Relaxed structures: Ti2SiGe

Biaxial strain was applied to Ti2SiGe in the (001) plane. Positive strain is tensile. Indices refer to the conventional cell of the ordered crystal (Pmmm). The atoms and the rest of the lattice relaxed, so that the only stress is the imposed one.

Ti2SiGe (Pmmm), +1% biaxial strain in the (001) plane, relaxed in PBE (VASP):
{"group": "Pmmm", "cell": {"a": 3.702, "b": 3.829, "c": 4.388}, "sites": [["Ge", "1g", 0, 0.5, 0.5], ["Si", "1f", 0.5, 0.5, 0], ["Ti", "1a", 0, 0, 0], ["Ti", "1d", 0.5, 0, 0.5]]}

Ti2SiGe (Pmmm), +2% biaxial strain in the (001) plane, relaxed in PBE (VASP):
{"group": "Pmmm", "cell": {"a": 3.739, "b": 3.867, "c": 4.322}, "sites": [["Ge", "1g", 0, 0.5, 0.5], ["Si", "1f", 0.5, 0.5, 0], ["Ti", "1a", 0, 0, 0], ["Ti", "1d", 0.5, 0, 0.5]]}
